Relaxed structures: Ga2S3

Sheets with different numbers of (010) layers were taken from layered Ga2S3, stacked as in the bulk. Each sheet stands free in vacuum, and its atoms and in-plane lattice relaxed.

Ga2S3 (Cmc21), relaxed in HSE06+D3 (VASP):
{"group": "Cmc2_1", "cell": {"a": 3.629, "b": 18.813, "c": 5.916}, "sites": [["Ga", "4a", 0, 0.1204, 0.4996], ["Ga", "4a", 0, 0.3302, 0.5555], ["S", "4a", 0, 0.1105, 0.8746], ["S", "4a", 0, 0.2258, 0.2998], ["S", "4a", 0, 0.4302, 0.8339]]}

Ga2S3 (Cmc21), relaxed in rVV10 (our DFT code):
{"group": "Cmc2_1", "cell": {"a": 3.709, "b": 18.633, "c": 6.032}, "sites": [["Ga", "4a", 0, 0.1677, 0.0511], ["Ga", "4a", 0, 0.3829, 0.0008], ["S", "4a", 0, 0.065, 0.3347], ["S", "4a", 0, 0.2746, 0.8019], ["S", "4a", 0, 0.395, 0.375]]}

A sheet of Ga2S3 (Cmc21), 1 layer, relaxed in HSE06+D3 (VASP):
10
Lattice="5.9229 0 0 0 3.6215 0 0 0 19.8971" pbc="T T F"
S 3.937 1.811 6.545
S 0.746 0 7.312
Ga 2.965 0 7.515
Ga 5.592 1.811 8.429
S 4.153 0 9.494
S 1.191 1.811 10.403
Ga 2.631 0 11.468
Ga 0.004 1.811 12.382
S 3.707 1.811 12.585
S 0.976 0 13.352

A sheet of Ga2S3 (Cmc21), 1 layer, relaxed in rVV10 (our DFT code):
10
Lattice="6.0392 0 0 0 3.6923 0 0 0 19.8971" pbc="T T F"
S 4.005 1.846 6.497
S 0.761 0 7.235
Ga 3.015 0 7.487
Ga 5.727 1.846 8.401
S 4.227 0 9.497
S 1.207 1.846 10.4
Ga 2.708 0 11.496
Ga 6.035 1.846 12.41
S 3.78 1.846 12.662
S 0.985 0 13.4

A sheet of Ga2S3 (Cmc21), 1 layer, relaxed in r2SCAN+D3(BJ) (our DFT code):
10
Lattice="5.9343 0 0 0 3.6214 0 0 0 19.8971" pbc="T T F"
S 3.934 1.811 6.555
S 0.752 0 7.303
Ga 2.968 0 7.535
Ga 5.607 1.811 8.427
S 4.165 0 9.508
S 1.198 1.811 10.389
Ga 2.64 0 11.47
Ga 0.001 1.811 12.362
S 3.719 1.811 12.594
S 0.967 0 13.342

A sheet of Ga2S3 (Cmc21), 2 layers, relaxed in HSE06+D3 (VASP):
20
Lattice="5.9192 0 0 0 3.6259 0 0 0 29.2153" pbc="T T F"
S 3.936 1.813 6.484
S 0.744 0 7.254
Ga 2.963 0 7.45
Ga 5.589 1.813 8.371
S 4.146 0 9.431
S 1.185 1.813 10.342
Ga 2.63 0 11.4
Ga 0.003 1.813 12.324
S 3.704 1.813 12.514
S 0.984 0 13.28
S 3.943 0 15.935
S 0.744 1.813 16.701
Ga 2.963 1.813 16.891
Ga 5.59 0 17.815
S 4.145 1.813 18.873
S 1.187 0 19.785
Ga 2.63 1.813 20.844
Ga 0.003 0 21.765
S 3.703 0 21.961
S 0.976 1.813 22.731

A sheet of Ga2S3 (Cmc21), 2 layers, relaxed in rVV10 (our DFT code):
20
Lattice="6.0356 -0.0001 0 0 3.7014 0 0 0 29.2153" pbc="T T F"
S 4.004 1.851 6.499
S 0.76 0 7.236
Ga 3.014 0 7.485
Ga 5.726 1.851 8.402
S 4.222 0 9.495
S 1.196 1.851 10.403
Ga 2.708 0 11.484
Ga 6.03 1.85 12.42
S 3.773 1.85 12.652
S 0.996 0 13.395
S 4.014 0 15.821
S 0.755 1.851 16.564
Ga 3.012 1.851 16.795
Ga 5.726 0 17.731
S 4.214 1.851 18.812
S 1.204 0 19.72
Ga 2.709 1.851 20.813
Ga 6.032 0 21.73
S 3.778 0 21.979
S 0.986 1.851 22.716

A sheet of Ga2S3 (Cmc21), 2 layers, relaxed in r2SCAN+D3(BJ) (our DFT code):
20
Lattice="5.9288 0 0 0 3.6253 0 0 0 29.2153" pbc="T T F"
S 3.931 1.813 6.57
S 0.749 0 7.322
Ga 2.965 0 7.546
Ga 5.602 1.813 8.445
S 4.158 0 9.521
S 1.188 1.813 10.41
Ga 2.638 0 11.477
Ga 0.001 1.813 12.391
S 3.713 1.813 12.599
S 0.98 0 13.355
S 3.944 0 15.861
S 0.749 1.813 16.617
Ga 2.966 1.813 16.824
Ga 5.603 0 17.739
S 4.152 1.813 18.806
S 1.193 0 19.694
Ga 2.638 1.813 20.77
Ga 0.001 0 21.669
S 3.714 0 21.894
S 0.967 1.813 22.646
